Relaxed structures from a DFT study of interstitial Pd in ZnO (P63mc)

They can include metastable forms and reference structures, such as a clean host or a free molecule. Learned potentials proposed many of the starting structures, and made any amorphous part.

A periodic cell (O70PdZn70), relaxed in r2SCAN:
141
Lattice="9.7064 5.604 -5.2116 3.2355 11.208 5.2116 11.3242 -2.802 5.2116" pbc="T T T"
O 8.087 4.571 -3.314
O 11.31 4.654 -3.265
O 9.639 7.517 -3.166
Zn 11.365 6.528 -2.778
Zn 6.465 3.704 -2.591
Zn 9.713 3.736 -2.581
Zn 9.367 7.67 -1.059
O 7.864 6.483 -0.895
O 9.662 9.563 -0.884
O 11.351 6.539 -0.815
O 16.123 3.73 -0.666
O 1.608 0.949 -0.593
O 6.491 3.743 -0.624
O 19.39 3.734 -0.555
O 9.702 3.766 -0.612
O 12.898 3.763 -0.581
O 14.519 6.562 -0.592
O 12.939 9.334 -0.607
O 11.33 12.112 -0.584
Zn 17.717 4.691 -0.083
Zn 3.266 1.887 -0.04
Zn 6.474 1.878 -0.005
Zn 9.706 1.906 0.026
Zn 12.935 1.887 0.005
Zn 4.874 4.671 0.001
Zn 14.536 4.688 0.004
Zn 8.104 4.75 -0.004
Zn 6.427 7.469 0.005
Zn 16.144 7.486 0.019
Zn 11.287 10.206 0.021
Zn 8.084 10.299 0.011
Zn 14.551 10.279 0.029
Zn 12.934 13.057 0.034
Zn 11.293 4.718 0.067
Zn 12.903 7.483 0.087
Pd 10.39 7.092 0.939
O 3.256 1.901 1.934
O 1.715 4.712 1.905
O 17.702 4.718 1.889
O 19.341 7.533 1.895
O 4.81 -0.909 2.024
O 12.959 1.824 1.986
O 6.445 1.871 1.974
O 9.705 1.891 2.008
O 16.207 1.87 1.952
O 4.865 4.67 1.977
O 8.072 4.673 1.972
O 14.572 4.665 1.982
O 6.48 7.454 1.97
O 16.201 7.493 1.99
O 8.118 10.25 1.974
O 11.33 10.277 1.997
O 14.54 10.279 2.004
O 17.767 10.283 2.033
O 9.704 13.058 1.973
O 12.941 13.077 2.007
O 16.143 13.099 2.032
O 11.386 4.608 2.065
O 13.038 7.449 2.09
Zn 19.224 3.624 2.318
Zn 21.043 6.761 2.332
Zn 11.318 0.947 2.619
Zn 14.602 0.916 2.561
Zn 4.838 0.954 2.647
Zn 8.071 0.959 2.58
Zn 3.262 3.738 2.635
Zn 6.47 3.729 2.619
Zn 13.003 3.676 2.615
Zn 16.166 3.721 2.619
Zn 9.702 3.777 2.617
Zn 4.863 6.522 2.632
Zn 17.805 6.544 2.602
Zn 6.511 9.317 2.621
Zn 12.932 9.328 2.647
Zn 16.15 9.346 2.636
Zn 8.093 12.122 2.594
Zn 11.324 12.143 2.622
Zn 14.545 12.137 2.644
Zn 17.789 12.171 2.591
Zn 8.042 6.501 2.698
Zn 14.65 6.51 2.655
Zn 9.728 9.395 2.708
Zn 19.375 9.355 2.656
Zn 16.149 14.956 2.66
O 9.73 7.456 2.801
Zn 11.588 6.381 2.938
O 14.597 0.934 4.537
O 21.001 12.122 4.54
O 8.044 0.956 4.553
O 11.32 0.951 4.62
O 6.455 3.737 4.595
O 12.945 3.736 4.589
O 16.137 3.731 4.584
O 9.69 3.768 4.592
O 4.842 6.537 4.602
O 14.597 6.534 4.634
O 17.811 6.533 4.577
O 3.25 9.313 4.581
O 6.475 9.338 4.59
O 12.947 9.349 4.631
O 16.153 9.342 4.615
O 19.379 9.366 4.619
O 8.097 12.144 4.568
O 11.34 12.161 4.606
O 14.547 12.154 4.622
O 17.775 12.159 4.581
O 8.01 6.506 4.697
O 9.707 9.429 4.711
O 11.424 6.487 4.848
Zn 9.652 1.892 5.135
Zn 12.998 1.867 5.144
Zn 9.7 7.476 5.102
Zn 22.632 13.012 5.131
Zn 11.309 -0.923 5.204
Zn 14.542 4.667 5.24
Zn 16.211 7.478 5.234
Zn 4.851 10.261 5.185
Zn 17.764 10.3 5.21
Zn 21.031 10.264 5.201
Zn 19.408 13.078 5.18
Zn 11.324 4.581 5.309
Zn 8.066 4.653 5.275
Zn 6.436 7.483 5.27
Zn 13.025 7.51 5.312
Zn 8.058 10.3 5.261
Zn 11.348 10.304 5.27
Zn 14.556 10.298 5.253
O 9.693 7.473 7.147
O 14.575 4.661 7.211
O 16.216 7.468 7.214
O 14.559 10.276 7.238
O 17.795 10.251 7.193
O 11.327 4.622 7.271
O 12.977 7.483 7.283
O 11.331 10.281 7.25
Zn 11.305 6.539 7.758
Zn 14.603 6.521 7.822
Zn 9.68 9.329 7.771
Zn 16.182 9.334 7.834
Zn 12.974 3.737 7.877
Zn 12.941 9.352 7.874

A periodic cell (O70PdZn70, charge +1, atomic moments summing to 0.9 μB), relaxed in r2SCAN:
141
Lattice="9.7064 5.604 -5.2116 3.2355 11.208 5.2116 11.3242 -2.802 5.2116" pbc="T T T"
O 8.1 4.679 -3.176
O 11.333 4.669 -3.229
O 9.708 7.483 -3.231
Zn 11.344 6.552 -2.663
Zn 9.725 3.74 -2.584
Zn 8.1 6.555 -2.585
Zn 6.482 3.748 -2.549
O 12.968 3.719 -0.672
O 11.358 6.561 -0.685
O 9.705 9.374 -0.671
O 1.62 0.939 -0.63
O 9.734 3.739 -0.583
O 16.21 3.75 -0.625
O 6.494 3.751 -0.554
O 14.553 6.527 -0.646
O 8.103 6.565 -0.585
O 12.93 9.347 -0.645
O 11.353 12.167 -0.623
Zn 9.724 1.835 -0.06
Zn 11.39 4.704 -0.088
Zn 6.449 7.508 -0.06
Zn 9.766 7.516 -0.086
Zn 6.473 1.835 -0.043
Zn 3.244 1.876 -0.031
Zn 12.93 1.881 0.036
Zn 4.825 4.691 -0.042
Zn 8.123 4.694 -0.014
Zn 14.571 4.652 -0.028
Zn 17.808 4.69 0.029
Zn 16.159 7.446 -0.035
Zn 12.956 7.486 -0.005
Zn 8.094 10.258 0.039
Zn 11.314 10.297 -0.026
Zn 14.533 10.271 -0.031
Zn 12.968 13.08 0.029
Pd 17.077 9.84 0.919
O 6.485 1.833 1.939
O 9.716 1.782 1.918
O 4.83 4.703 1.94
O 11.423 4.715 1.895
O 14.585 4.674 1.949
O 6.399 7.527 1.919
O 9.793 7.536 1.897
O 4.872 -0.938 1.967
O 3.258 1.884 1.95
O 12.925 1.88 2.008
O 16.208 1.885 2.021
O 1.623 4.692 1.968
O 17.816 4.707 2.005
O 12.957 7.484 1.97
O 16.149 7.498 1.986
O 19.408 7.518 1.97
O 14.557 10.244 1.988
O 8.085 10.257 2.011
O 11.333 10.299 1.951
O 9.732 13.1 2.025
O 12.981 13.08 2.005
O 16.213 13.051 1.969
O 8.163 4.715 2.054
Zn 9.911 3.628 2.347
Zn 8.095 6.77 2.349
Zn 6.43 3.713 2.398
Zn 4.85 0.927 2.585
Zn 8.09 0.914 2.607
Zn 14.568 0.936 2.572
Zn 3.228 3.74 2.586
Zn 12.991 3.745 2.615
Zn 16.197 3.76 2.599
Zn 11.341 6.549 2.597
Zn 14.541 6.512 2.605
Zn 4.836 6.551 2.61
Zn 17.795 6.586 2.596
Zn 21.032 6.559 2.561
Zn 12.902 9.34 2.608
Zn 9.734 9.38 2.616
Zn 14.597 12.125 2.598
Zn 8.09 12.153 2.572
Zn 11.351 12.153 2.6
Zn 16.194 14.935 2.561
Zn 11.339 0.926 2.665
Zn 19.496 9.323 2.728
Zn 6.464 9.361 2.664
O 17.778 10.259 2.723
Zn 17.818 12.213 2.72
Zn 15.919 9.202 2.98
Zn 8.42 4.863 4.104
O 6.416 3.703 4.385
O 9.879 3.684 4.38
O 8.127 6.715 4.382
O 9.701 -1.873 4.627
O 8.091 0.95 4.583
O 11.309 0.944 4.627
O 14.554 0.938 4.557
O 12.971 3.738 4.581
O 16.174 3.755 4.568
O 4.868 6.532 4.585
O 11.316 6.535 4.571
O 14.558 6.54 4.58
O 17.79 6.578 4.573
O 3.227 9.341 4.627
O 6.467 9.327 4.626
O 12.941 9.34 4.583
O 9.72 9.365 4.581
O 8.086 12.139 4.558
O 11.337 12.131 4.569
O 14.588 12.12 4.574
O 21.051 12.155 4.598
O 19.486 9.326 4.709
O 17.817 12.212 4.702
O 16.102 9.3 4.858
Zn 11.328 -0.937 5.206
Zn 9.688 1.908 5.214
Zn 12.946 1.869 5.201
Zn 11.372 4.671 5.222
Zn 14.565 4.676 5.224
Zn 6.494 7.441 5.213
Zn 9.73 7.514 5.222
Zn 12.942 7.473 5.215
Zn 4.849 10.286 5.209
Zn 8.088 10.279 5.2
Zn 11.329 10.278 5.224
Zn 17.811 10.283 5.15
Zn 16.17 7.392 5.327
Zn 14.484 10.313 5.333
Zn 21.079 10.302 5.259
Zn 19.456 13.104 5.255
Zn 22.655 13.081 5.266
O 11.32 4.674 7.186
O 14.552 4.689 7.196
O 9.704 7.467 7.186
O 12.931 7.468 7.19
O 11.333 10.26 7.195
O 17.804 10.283 7.175
O 16.159 7.455 7.279
O 14.534 10.273 7.284
Zn 12.95 3.748 7.825
Zn 11.321 6.539 7.837
Zn 9.717 9.341 7.823
Zn 16.194 9.353 7.799
Zn 14.527 6.539 7.869
Zn 12.924 9.315 7.869

A periodic cell (O70PdZn70, charge +3, atomic moments summing to 1 μB), relaxed in r2SCAN:
141
Lattice="9.7064 5.604 -5.2116 3.2355 11.208 5.2116 11.3242 -2.802 5.2116" pbc="T T T"
Pd 9.606 5.525 -4.443
O 11.174 4.723 -3.331
O 9.702 7.492 -3.258
O 8.226 4.762 -3.161
Zn 6.504 3.76 -2.682
Zn 11.384 6.608 -2.494
Zn 9.705 3.581 -2.441
Zn 8.014 6.65 -2.442
O 6.502 3.742 -0.709
O 12.919 3.786 -0.674
O 16.193 3.741 -0.632
O 14.568 6.547 -0.622
O 11.337 6.555 -0.575
O 9.737 9.33 -0.625
O 12.954 9.323 -0.624
O 11.322 12.137 -0.641
O 1.453 0.84 -0.506
O 9.724 3.736 -0.537
O 19.523 3.674 -0.517
O 8.119 6.557 -0.533
Zn 9.688 1.848 0.036
Zn 3.229 1.856 0.017
Zn 6.468 1.888 -0.018
Zn 12.936 1.914 -0.035
Zn 4.869 4.63 -0.03
Zn 17.79 4.648 0.037
Zn 8.078 4.668 0.027
Zn 14.561 4.688 -0.004
Zn 6.452 7.456 0.026
Zn 16.188 7.45 0.033
Zn 14.567 10.238 0.025
Zn 8.114 10.259 -0.005
Zn 11.357 10.267 0.015
Zn 12.942 13.009 0.015
Zn 11.33 4.697 0.069
Zn 9.736 7.495 0.089
Zn 12.977 7.477 0.067
O 12.99 1.904 1.938
O 16.209 1.874 1.948
O 4.868 4.634 1.944
O 4.817 -0.905 1.971
O 3.23 1.862 1.972
O 6.47 1.862 1.955
O 9.684 1.869 1.994
O 1.639 4.646 1.965
O 8.073 4.655 1.986
O 11.327 4.684 2.027
O 14.576 4.696 1.972
O 17.793 4.681 1.993
O 6.469 7.437 1.987
O 9.724 7.47 2.047
O 12.959 7.468 2.039
O 16.182 7.472 2.011
O 19.413 7.456 1.976
O 8.164 10.302 1.965
O 11.371 10.264 1.987
O 14.567 10.261 2.003
O 17.787 10.286 1.984
O 12.934 13.049 1.975
O 9.733 13.101 1.96
O 16.122 13.112 1.968
Zn 11.354 1.026 2.526
Zn 6.602 9.296 2.52
Zn 14.581 0.949 2.586
Zn 4.866 0.96 2.623
Zn 8.071 0.954 2.632
Zn 3.263 3.736 2.62
Zn 6.474 3.716 2.627
Zn 9.695 3.742 2.601
Zn 16.166 3.735 2.596
Zn 12.963 3.757 2.591
Zn 4.875 6.477 2.616
Zn 8.096 6.513 2.607
Zn 17.792 6.552 2.632
Zn 21.043 6.617 2.64
Zn 9.755 9.347 2.622
Zn 16.188 9.34 2.631
Zn 19.386 9.331 2.605
Zn 11.311 12.115 2.615
Zn 14.552 12.113 2.622
Zn 17.742 12.149 2.599
Zn 8.112 12.161 2.598
Zn 16.181 14.954 2.584
Zn 11.345 6.543 2.676
Zn 14.575 6.543 2.666
Zn 12.967 9.331 2.67
Zn 22.522 12.883 4.362
O 11.34 1.176 4.505
O 6.689 9.229 4.515
O 3.302 9.291 4.514
O 20.872 12.041 4.464
O 8.108 0.893 4.607
O 14.546 0.893 4.566
O 6.471 3.705 4.598
O 16.196 3.701 4.567
O 9.69 3.765 4.572
O 12.98 3.777 4.56
O 4.856 6.511 4.591
O 8.109 6.504 4.577
O 17.814 6.517 4.609
O 16.192 9.35 4.616
O 19.387 9.316 4.58
O 9.772 9.355 4.592
O 11.316 12.146 4.586
O 17.762 12.145 4.572
O 8.06 12.152 4.576
O 14.551 12.16 4.599
O 11.348 6.549 4.666
O 14.587 6.555 4.67
O 12.978 9.331 4.671
Zn 5.108 10.061 4.947
Zn 11.347 -0.545 5.14
Zn 9.649 1.939 5.218
Zn 13.023 1.951 5.214
Zn 11.332 4.639 5.162
Zn 8.072 4.656 5.217
Zn 14.601 4.655 5.19
Zn 6.499 7.378 5.211
Zn 9.686 7.487 5.171
Zn 16.229 7.494 5.216
Zn 21.008 10.212 5.208
Zn 8.195 10.304 5.217
Zn 11.358 10.294 5.231
Zn 14.597 10.301 5.221
Zn 17.806 10.289 5.229
Zn 19.365 13.084 5.193
Zn 12.958 7.465 5.272
O 11.322 4.594 7.146
O 14.58 4.608 7.176
O 9.625 7.512 7.154
O 16.26 7.477 7.242
O 11.324 10.276 7.234
O 14.59 10.312 7.244
O 17.788 10.27 7.226
O 12.934 7.448 7.378
Zn 11.143 6.442 7.643
Zn 14.669 6.46 7.644
Zn 12.962 9.409 7.735
Zn 12.947 3.716 7.809
Zn 16.182 9.344 7.816
Zn 9.677 9.359 7.817

A periodic cell (O36PdZn36, charge +2, atomic moments summing to 1.9 μB), relaxed in r2SCAN:
73
Lattice="9.7064 0 0 4.8532 8.406 0 0 0 10.4233" pbc="T T T"
Zn 6.472 1.871 0.028
Zn 4.874 4.671 0.02
Zn 8.073 4.659 0.031
Zn 6.464 7.436 0.029
Zn 9.676 7.438 0.03
Zn 12.958 7.446 0.04
Pd 11.256 2.748 0.895
O 3.214 1.845 1.998
O 6.447 1.843 1.987
O 8.064 4.649 1.992
O 11.304 4.631 2.002
O 4.845 4.655 1.98
O 6.452 7.441 1.989
O 9.686 7.444 1.988
O 12.918 7.44 1.995
O 9.689 1.845 2.055
Zn 4.856 0.888 2.633
Zn 8.044 0.893 2.624
Zn 6.447 3.718 2.62
Zn 4.838 6.511 2.625
Zn 8.062 6.51 2.624
Zn 11.297 6.53 2.628
Zn 3.313 3.767 2.743
Zn 1.583 0.793 2.773
Zn 9.577 3.755 2.781
O 4.833 0.916 4.584
O 8.086 0.92 4.586
O 6.459 3.737 4.582
O 4.859 6.513 4.585
O 8.068 6.516 4.585
O 11.312 6.502 4.581
O 1.609 0.914 4.694
O 3.233 3.722 4.668
O 9.691 3.722 4.703
Zn 6.458 1.871 5.173
Zn 9.689 7.443 5.188
Zn 12.943 7.44 5.172
Zn 3.244 1.848 5.266
Zn 9.682 1.84 5.279
Zn 4.869 4.67 5.267
Zn 8.047 4.676 5.265
Zn 11.324 4.665 5.275
Zn 6.465 7.424 5.262
O 6.444 1.872 7.138
O 12.944 7.422 7.136
O 3.237 1.845 7.249
O 4.838 4.65 7.236
O 8.065 4.649 7.235
O 6.452 7.446 7.233
O 9.667 7.429 7.152
O 9.682 1.833 7.284
O 11.317 4.656 7.259
Zn 4.879 0.878 7.732
Zn 8.002 0.866 7.692
Zn 11.305 6.565 7.738
Zn 1.627 0.894 7.792
Zn 3.234 3.714 7.814
Zn 6.449 3.704 7.832
Zn 9.683 3.734 7.782
Zn 4.828 6.519 7.829
Zn 8.069 6.516 7.832
O 4.975 0.837 9.715
O 7.939 0.827 9.691
O 11.317 6.67 9.721
O 1.635 0.941 9.84
O 3.215 3.702 9.849
O 6.47 3.715 9.81
O 9.73 3.712 9.832
O 4.843 6.527 9.808
O 8.077 6.516 9.811
Zn 9.501 1.726 9.999
Zn 11.357 4.902 10.23
Zn 3.48 1.747 10.27

A periodic cell (O36PdZn36, charge +2, atomic moments summing to 1.9 μB), relaxed in r2SCAN:
73
Lattice="9.7064 0 0 4.8532 8.406 0 0 0 10.4233" pbc="T T T"
Zn 3.225 1.9 0.032
Zn 6.461 1.911 0.031
Zn 9.7 1.872 0.018
Zn 4.867 4.687 0.028
Pd 10.306 6.107 1.774
O 9.267 7.752 1.755
O 11.342 4.424 1.88
O 3.218 1.915 1.996
O 6.461 1.875 2.007
O 9.684 1.859 1.988
O 4.857 4.685 2.008
O 8.074 4.708 2.006
O 6.421 7.543 1.962
O 13.026 7.506 1.97
Zn 1.614 0.983 2.615
Zn 4.833 1.015 2.64
Zn 8.085 0.977 2.623
Zn 6.456 3.731 2.624
Zn 4.95 6.528 2.608
Zn 9.637 3.649 2.677
Zn 3.288 3.722 2.656
Zn 7.899 6.574 2.69
Zn 12.072 6.641 3.269
O 4.852 0.942 4.591
O 8.069 0.933 4.599
O 1.596 0.962 4.584
O 3.218 3.785 4.61
O 6.444 3.761 4.583
O 9.687 3.752 4.617
O 4.782 6.572 4.588
O 8.06 6.572 4.618
O 11.371 6.548 4.952
Zn 3.218 1.886 5.201
Zn 6.467 1.901 5.236
Zn 8.058 4.684 5.226
Zn 6.429 7.52 5.236
Zn 9.693 1.878 5.25
Zn 11.292 4.588 5.349
Zn 4.851 4.703 5.259
Zn 9.66 7.51 5.276
Zn 13.064 7.611 5.493
O 3.202 1.886 7.161
O 6.468 1.892 7.196
O 9.67 1.865 7.21
O 4.843 4.699 7.216
O 8.055 4.677 7.182
O 6.411 7.502 7.192
O 9.662 7.498 7.249
O 11.295 4.648 7.301
O 12.931 7.499 7.391
Zn 1.597 0.961 7.831
Zn 4.83 0.997 7.768
Zn 3.255 3.727 7.819
Zn 6.451 3.749 7.837
Zn 9.635 3.722 7.83
Zn 8.014 6.538 7.77
Zn 11.28 6.535 7.812
Zn 8.058 0.995 7.913
Zn 4.861 6.532 7.911
O 4.849 1.049 9.743
O 8.012 6.538 9.742
O 1.618 0.975 9.801
O 3.282 3.748 9.787
O 9.649 3.732 9.801
O 6.463 3.758 9.81
O 11.258 6.552 9.843
O 8.063 0.955 9.871
O 4.832 6.554 9.868
Zn 9.579 7.599 10.148
Zn 11.334 4.585 10.244
Zn 8.064 4.701 10.422
Zn 6.449 7.522 10.414
Zn 12.905 7.484 10.399

A periodic cell (O36PdZn36, charge +2, atomic moments summing to 1.9 μB), relaxed in r2SCAN:
73
Lattice="9.7064 0 0 4.8532 8.406 0 0 0 10.4233" pbc="T T T"
Zn 3.324 1.892 0.062
Zn 9.649 1.896 0.064
O 4.849 4.56 1.909
O 9.759 7.508 1.949
O 12.856 7.517 1.896
O 9.704 1.848 2.024
O 3.277 1.855 2.026
O 6.489 1.862 1.962
O 8.104 4.574 1.959
O 11.324 4.673 1.962
O 6.451 7.378 2.082
Zn 4.626 6.408 2.324
Zn 1.64 0.944 2.442
Zn 8.252 6.434 2.369
Zn 4.899 0.934 2.622
Zn 8.076 0.927 2.619
Zn 3.21 3.725 2.598
Zn 6.467 3.706 2.611
Zn 9.738 3.712 2.622
Zn 11.321 6.526 2.614
Zn 6.387 7.083 4.104
O 4.674 6.439 4.383
O 8.171 6.493 4.445
O 1.7 0.92 4.505
O 8.146 0.935 4.588
O 4.904 0.952 4.599
O 9.737 3.717 4.588
O 3.226 3.784 4.565
O 6.485 3.768 4.585
O 11.327 6.552 4.577
Zn 6.543 1.889 5.196
Zn 9.754 1.864 5.203
Zn 3.374 2 5.172
Zn 8.132 4.649 5.205
Zn 4.856 4.668 5.211
Zn 11.321 4.701 5.204
Zn 9.748 7.485 5.197
Zn 12.943 7.485 5.205
Pd 7.175 8.211 6.1
O 3.191 1.83 7.193
O 6.472 1.859 7.16
O 9.736 1.86 7.181
O 4.846 4.668 7.174
O 8.09 4.681 7.172
O 11.322 4.665 7.169
O 9.674 7.461 7.187
O 12.975 7.462 7.172
Zn 4.879 0.937 7.821
Zn 8.089 0.934 7.782
Zn 6.472 3.721 7.778
Zn 9.706 3.741 7.795
Zn 3.22 3.752 7.803
Zn 11.337 6.534 7.77
O 6.495 7.475 7.8
Zn 4.789 6.481 7.901
Zn 8.202 6.427 8
Zn 1.538 1.158 8.157
O 8.105 0.951 9.748
O 6.491 3.715 9.741
O 11.327 6.516 9.732
O 4.874 0.941 9.777
O 3.223 3.707 9.761
O 9.735 3.711 9.763
O 4.826 6.503 9.886
O 8.138 6.497 9.951
O 1.634 0.955 10.055
Zn 6.495 1.868 10.418
Zn 4.867 4.595 10.362
Zn 8.107 4.576 10.414
Zn 11.331 4.67 10.411
Zn 6.469 7.427 10.403
Zn 9.782 7.499 10.408
Zn 12.899 7.501 10.351

A periodic cell (O36PdZn36, charge +1, atomic moments summing to 0.9 μB), relaxed in r2SCAN:
73
Lattice="9.7064 0 0 4.8532 8.406 0 0 0 10.4233" pbc="T T T"
O 9.716 1.136 1.606
Pd 10.639 2.895 1.66
O 6.469 7.316 1.92
O 12.896 7.431 1.949
O 3.176 1.851 1.99
O 6.464 1.875 1.956
O 4.858 4.641 1.953
O 8.07 4.702 1.954
O 11.382 4.819 1.963
O 9.669 7.51 1.961
Zn 4.802 6.512 2.55
Zn 8.06 0.914 2.554
Zn 4.85 0.964 2.581
Zn 6.467 3.733 2.585
Zn 3.285 3.763 2.643
Zn 8.077 6.584 2.598
Zn 11.293 6.668 2.627
Zn 1.662 0.679 2.675
Zn 9.558 4.418 3.062
O 4.843 0.939 4.544
O 8.092 0.969 4.525
O 4.845 6.533 4.528
O 1.616 0.913 4.597
O 3.228 3.752 4.59
O 6.477 3.753 4.557
O 8.102 6.52 4.568
O 11.297 6.548 4.584
O 9.708 3.823 4.823
Zn 12.952 7.494 5.141
Zn 3.245 1.878 5.194
Zn 6.458 1.881 5.171
Zn 9.708 1.875 5.185
Zn 4.862 4.683 5.204
Zn 6.456 7.429 5.2
Zn 9.69 7.502 5.229
Zn 11.413 4.731 5.331
Zn 7.983 4.712 5.35
O 6.414 1.891 7.133
O 12.922 7.453 7.104
O 9.677 1.847 7.168
O 3.231 1.883 7.152
O 4.839 4.672 7.167
O 6.45 7.43 7.151
O 9.673 7.49 7.186
O 8.05 4.676 7.274
O 11.325 4.683 7.274
Zn 1.627 0.905 7.696
Zn 8.01 0.912 7.689
Zn 4.826 0.947 7.822
Zn 3.25 3.723 7.825
Zn 6.423 3.725 7.838
Zn 9.686 3.722 7.765
Zn 4.814 6.536 7.797
Zn 8.069 6.558 7.843
Zn 11.304 6.584 7.8
O 7.94 0.883 9.649
O 1.661 0.884 9.657
O 4.811 0.957 9.793
O 3.225 3.744 9.797
O 6.454 3.747 9.803
O 9.689 3.678 9.771
O 4.812 6.547 9.766
O 8.075 6.53 9.802
O 11.278 6.583 9.766
Zn 9.629 1.682 10.057
Zn 11.32 4.734 10.295
Zn 3.188 1.873 10.4
Zn 6.434 1.881 10.402
Zn 4.84 4.69 10.407
Zn 8.093 4.66 10.387
Zn 6.439 7.471 10.385
Zn 9.668 7.499 10.402
Zn 12.912 7.482 10.41

A periodic cell (O36PdZn36, charge +1, atomic moments summing to 1 μB), relaxed in r2SCAN:
73
Lattice="9.7064 0 0 4.8532 8.406 0 0 0 10.4233" pbc="T T T"
Zn 6.483 1.923 0.025
Zn 9.705 1.944 0.03
Zn 4.883 4.732 0.03
Zn 11.329 4.7 0.034
Zn 8.057 4.768 0.041
Zn 9.823 7.481 0.032
Zn 12.954 7.499 0.039
Pd 7.552 8.12 0.971
O 3.174 1.783 2.002
O 6.463 1.886 1.99
O 9.687 1.899 2.005
O 11.356 4.64 1.998
O 4.859 4.665 1.998
O 8.09 4.713 2.013
O 13.011 7.463 2.001
O 9.846 7.419 2.053
Zn 4.891 0.912 2.624
Zn 8.065 0.929 2.594
Zn 3.252 3.699 2.591
Zn 6.49 3.743 2.625
Zn 9.707 3.774 2.615
Zn 4.854 6.493 2.702
Zn 11.442 6.481 2.668
O 6.505 7.484 2.67
Zn 8.248 6.467 2.84
Zn 1.474 1.053 2.88
O 4.891 0.942 4.586
O 8.081 0.963 4.562
O 3.236 3.74 4.553
O 6.496 3.741 4.592
O 9.713 3.788 4.583
O 11.362 6.527 4.626
O 4.835 6.528 4.71
O 1.604 1.02 4.829
O 8.161 6.541 4.792
Zn 3.321 1.906 5.215
Zn 9.618 1.954 5.239
Zn 4.859 4.632 5.196
Zn 11.346 4.664 5.249
Zn 6.488 7.482 5.18
Zn 12.938 7.529 5.211
Zn 6.489 1.888 5.255
Zn 8.093 4.646 5.283
Zn 9.797 7.506 5.264
O 3.308 1.925 7.18
O 6.47 1.89 7.222
O 9.602 1.964 7.192
O 4.86 4.618 7.162
O 8.077 4.689 7.249
O 11.318 4.679 7.222
O 9.733 7.516 7.236
O 12.886 7.54 7.18
O 6.424 7.522 7.307
Zn 1.596 1.127 7.542
Zn 4.718 6.469 7.619
Zn 8.13 6.559 7.723
Zn 3.233 3.767 7.839
Zn 11.327 6.544 7.835
Zn 4.867 0.963 7.858
Zn 8.068 0.963 7.882
Zn 6.471 3.743 7.856
Zn 9.696 3.785 7.903
Zn 6.229 7.633 9.468
O 1.576 1.179 9.556
O 4.733 6.508 9.653
O 4.855 0.963 9.84
O 3.255 3.823 9.809
O 6.478 3.783 9.826
O 11.358 6.548 9.802
O 8.046 6.626 9.773
O 8.099 0.962 9.852
O 9.675 3.827 9.864
Zn 3.237 1.985 10.346

A periodic cell (O36PdZn36, charge +1, atomic moments summing to 0.9 μB), relaxed in r2SCAN:
73
Lattice="9.7064 0 0 4.8532 8.406 0 0 0 10.4233" pbc="T T T"
Zn 9.712 1.843 0.027
Zn 3.27 1.881 0.032
Zn 6.494 1.897 0.03
Zn 4.883 4.691 0.027
Zn 8.137 4.673 0.022
Zn 11.365 4.711 0.027
Zn 6.497 7.481 0.009
Zn 9.716 7.478 0.021
Pd 13.691 7.091 0.96
O 9.724 1.849 2.002
O 3.259 1.864 1.996
O 6.517 1.855 2
O 4.902 4.689 2.043
O 8.129 4.665 1.989
O 11.366 4.7 2.001
O 6.484 7.428 2.031
O 9.758 7.465 1.992
Zn 1.649 0.915 2.607
Zn 4.878 0.934 2.602
Zn 3.266 3.728 2.609
Zn 6.534 3.722 2.611
Zn 9.749 3.732 2.583
Zn 8.149 6.52 2.608
Zn 11.294 6.511 2.744
Zn 8.118 1.025 2.76
O 12.987 7.479 2.776
Zn 5.115 6.389 3.03
O 1.654 0.944 4.574
O 4.852 0.966 4.568
O 3.259 3.732 4.577
O 6.497 3.785 4.578
O 9.709 3.763 4.551
O 8.087 6.537 4.574
O 11.272 6.524 4.75
O 8.102 1.032 4.766
O 4.914 6.521 4.93
Zn 12.922 7.511 5.142
Zn 3.248 1.883 5.25
Zn 6.42 1.935 5.206
Zn 9.792 1.928 5.2
Zn 11.338 4.618 5.196
Zn 8.12 4.686 5.249
Zn 9.652 7.529 5.2
Zn 4.862 4.573 5.295
Zn 6.573 7.54 5.291
O 3.249 1.879 7.216
O 6.402 1.945 7.176
O 9.812 1.918 7.17
O 4.854 4.635 7.247
O 11.351 4.584 7.167
O 8.117 4.67 7.227
O 6.515 7.515 7.244
O 9.624 7.526 7.168
O 12.882 7.527 7.275
Zn 8.109 1.151 7.547
Zn 11.163 6.444 7.546
Zn 4.888 6.532 7.623
Zn 1.653 0.956 7.889
Zn 4.854 0.953 7.852
Zn 3.249 3.72 7.891
Zn 9.731 3.74 7.894
Zn 6.489 3.773 7.893
Zn 8.084 6.531 7.879
Zn 12.64 7.672 9.321
O 8.09 1.116 9.605
O 4.904 6.535 9.635
O 11.193 6.48 9.603
O 4.891 0.94 9.827
O 8.098 6.542 9.846
O 1.648 0.943 9.856
O 9.755 3.73 9.855
O 3.269 3.752 9.857
O 6.494 3.768 9.856
